Tetragonal In5Ni from first principles

In5Ni was derived from Mg5Ni (P4/mmm) by replacing Mg by In.

Structure relaxed by r2SCAN in the program VASP. Relaxed separately: PBEsol (VASP), the machine-learned potential PET-OMat-S and OFR2 (VASP).

Computing times, on virtual CPUs of a shared Intel Xeon server
Method | k-points | One run
r2SCAN (VASP) | 12×12×3 | not given
r2SCAN (GPAW) | 12×12×3 | 2.6 min on 8 CPUs
PBEsol (VASP) | 12×12×3 | not given
OFR2 (VASP) | 12×12×3 | not given
TPSS (VASP) | 12×12×3 | not given
PET-OMat-S | n/a | 1 s on 1 CPU
PBEsol+DMFT (w2dynamics) | 12×12×2 | not given
One run is the wall time to compute the 6-atom cell from scratch, at fixed geometry with those k-points, plus any analysis of its bands, orbitals and charges, which differs between methods. DMFT's k-points and times are for primitive cells, which can have fewer atoms, and one run covers its bands and all the iterations of its loop.

A machine-learned potential finds that this structure, once disturbed, distorts and gains at least 17 meV per atom. The properties listed below are for a state with no moment on Ni. OFR2 is an orbital-free form of r2SCAN, made for metals, which takes the density's Laplacian in place of the kinetic energy density. The density of states is a broadened average over interpolated bands, and can be 20% or more from the value at the Fermi level itself.

Property | r2SCAN | PBEsol | PET-OMat-S | OFR2
Formation energy (eV/atom) | 0.001 | −0.005 | 0.005 | −0.003
Volume per atom (Å³) | 22.56 | 21.96 | 23.61 | 22.02
Density of states at E_F (states/eV per atom) | 0.53 | 0.54 | n/a | 0.54
Highest phonon at Γ (cm⁻¹) | n/a | 153 | 140 | n/a

It has no band gap in r2SCAN, and the states at the Fermi level are mainly In p, Ni d and In s. GAM in the program VASP has no result, as its relaxation didn't settle in 14 steps. Dynamical mean-field theory (PBEsol+DMFT in w2dynamics; U = 8.5 eV and J = 0.93 eV on Ni d) describes the paramagnet at 600 K. Such results depend on U and J. The paramagnet is a Fermi liquid. It has a mass enhancement of 1.1 and no large unscreened d moment.

At 0 K, PBEsol finds a vibration that is very soft or unstable.

The crystal is tetragonal (P4/mmm). Its primitive cell in JSON:
{"lattice_angstrom": [[3.1298, 0.0, 0.0], [0.0, 3.1298, 0.0], [0.0, 0.0, 13.8154]], "species": ["In", "In", "In", "In", "In", "Ni"], "fractional": [[0.0, 0.0, 0.0], [0.0, 0.0, 0.3858], [0.0, 0.0, 0.6142], [0.5, 0.5, 0.1947], [0.5, 0.5, 0.8053], [0.5, 0.5, 0.5]]}